Relaxed structures: MgNi2IrO6

One point defect at a time was put into MgNi2IrO6: Ni vacancy (site 2 of 2); Ni-on-Ir antisite; Ar interstitial. The perfect cell has 40 atoms. Its lattice was held, and the atoms relaxed.

A neutral Ni vacancy (site 2 of 2) in MgNi2IrO6 (R3), 40-atom cell, spin-polarized, relaxed in PBEsol (doubtful):
{"group": "R3", "cell": {"a": 9.967, "c": 13.48}, "sites": [["Ir", "3a", 0, 0, 0.4851], ["Ir", "9b", 0.0009, 0.5018, 0.4888], ["Mg", "3a", 0, 0, 0.0022], ["Mg", "9b", 0.0145, 0.5064, 0.0016], ["Ni", "3a", 0, 0, 0.7977], ["Ni", "9b", 0.0018, 0.4998, 0.2894], ["Ni", "9b", 0.1649, 0.8314, 0.1389], ["O", "9b", 0.0038, 0.3481, 0.895], ["O", "9b", 0.0109, 0.8237, 0.2218], ["O", "9b", 0.0181, 0.1778, 0.7282], ["O", "9b", 0.0194, 0.6758, 0.7289], ["O", "9b", 0.1539, 0.4786, 0.7311], ["O", "9b", 0.1557, 0.1529, 0.8923], ["O", "9b", 0.1659, 0.0164, 0.4055], ["O", "9b", 0.1681, 0.6778, 0.2271]]}

A neutral Ni-on-Ir antisite in MgNi2IrO6 (R3), 40-atom cell, spin-polarized, relaxed in r2SCAN (doubtful):
{"group": "R3", "cell": {"a": 10.05, "c": 13.619}, "sites": [["Ir", "9b", 0.1668, 0.3347, 0.8241], ["Mg", "3a", 0, 0, 0.0014], ["Mg", "9b", 0.1661, 0.8322, 0.3346], ["Ni", "3a", 0, 0, 0.2989], ["Ni", "3a", 0, 0, 0.4872], ["Ni", "3a", 0, 0, 0.7982], ["Ni", "9b", 0.0044, 0.5033, 0.2898], ["Ni", "9b", 0.1702, 0.3409, 0.134], ["O", "9b", 0.0022, 0.3458, 0.8938], ["O", "9b", 0.0031, 0.8432, 0.8933], ["O", "9b", 0.0069, 0.8308, 0.2283], ["O", "9b", 0.0216, 0.1823, 0.7298], ["O", "9b", 0.0219, 0.6802, 0.731], ["O", "9b", 0.1457, 0.0029, 0.3988], ["O", "9b", 0.1555, 0.4801, 0.7319], ["O", "9b", 0.1736, 0.6809, 0.2226]]}

A neutral Ni-on-Ir antisite in MgNi2IrO6 (R3), 40-atom cell, spin-polarized, relaxed in PBEsol:
{"group": "R3", "cell": {"a": 9.967, "c": 13.48}, "sites": [["Ir", "9b", 0.166, 0.3337, 0.8234], ["Mg", "3a", 0, 0, 0.0032], ["Mg", "9b", 0.0002, 0.5012, 0.0023], ["Ni", "3a", 0, 0, 0.2965], ["Ni", "3a", 0, 0, 0.4882], ["Ni", "3a", 0, 0, 0.802], ["Ni", "9b", 0.0036, 0.5021, 0.2887], ["Ni", "9b", 0.1695, 0.8303, 0.1349], ["O", "9b", 0.0121, 0.8341, 0.228], ["O", "9b", 0.0133, 0.3343, 0.2271], ["O", "9b", 0.0216, 0.1765, 0.73], ["O", "9b", 0.0229, 0.6776, 0.7304], ["O", "9b", 0.1497, 0.0093, 0.3984], ["O", "9b", 0.1518, 0.4784, 0.7305], ["O", "9b", 0.1553, 0.1545, 0.8936], ["O", "9b", 0.1696, 0.678, 0.2233]]}

A neutral Ar interstitial in MgNi2IrO6 (R3), 40-atom cell, spin-polarized, relaxed in r2SCAN (doubtful):
{"group": "R3", "cell": {"a": 10.05, "c": 13.619}, "sites": [["Ar", "3a", 0, 0, 0.6506], ["Ir", "3a", 0, 0, 0.475], ["Ir", "9b", 0.1568, 0.3342, 0.827], ["Mg", "3a", 0, 0, 0.0124], ["Mg", "9b", 0.0077, 0.5089, 0.9998], ["Ni", "3a", 0, 0, 0.2841], ["Ni", "3a", 0, 0, 0.8224], ["Ni", "9b", 0.0022, 0.5108, 0.7935], ["Ni", "9b", 0.1694, 0.3417, 0.6199], ["O", "9b", 0.0024, 0.6351, 0.3934], ["O", "9b", 0.0028, 0.8143, 0.5373], ["O", "9b", 0.0097, 0.8307, 0.2219], ["O", "9b", 0.0202, 0.8544, 0.9053], ["O", "9b", 0.021, 0.3343, 0.2317], ["O", "9b", 0.1536, 0.4753, 0.4249], ["O", "9b", 0.1543, 0.4788, 0.7315], ["O", "9b", 0.161, 0.0186, 0.3868]]}

A neutral Ar interstitial in MgNi2IrO6 (R3), 40-atom cell, spin-polarized, relaxed in PBEsol:
{"group": "R3", "cell": {"a": 9.967, "c": 13.48}, "sites": [["Ar", "3a", 0, 0, 0.647], ["Ir", "3a", 0, 0, 0.4743], ["Ir", "9b", 0.0004, 0.4897, 0.4934], ["Mg", "3a", 0, 0, 0.0175], ["Mg", "9b", 0.0058, 0.5079, 0.0009], ["Ni", "3a", 0, 0, 0.2823], ["Ni", "3a", 0, 0, 0.8264], ["Ni", "9b", 0.0032, 0.5106, 0.7936], ["Ni", "9b", 0.1699, 0.3437, 0.6185], ["O", "9b", 0.0063, 0.8127, 0.5365], ["O", "9b", 0.0127, 0.8342, 0.2211], ["O", "9b", 0.0204, 0.8579, 0.9078], ["O", "9b", 0.0247, 0.3399, 0.2305], ["O", "9b", 0.0344, 0.6985, 0.7256], ["O", "9b", 0.1497, 0.4749, 0.7295], ["O", "9b", 0.1634, 0.0236, 0.3851], ["O", "9b", 0.1668, 0.4823, 0.4298]]}
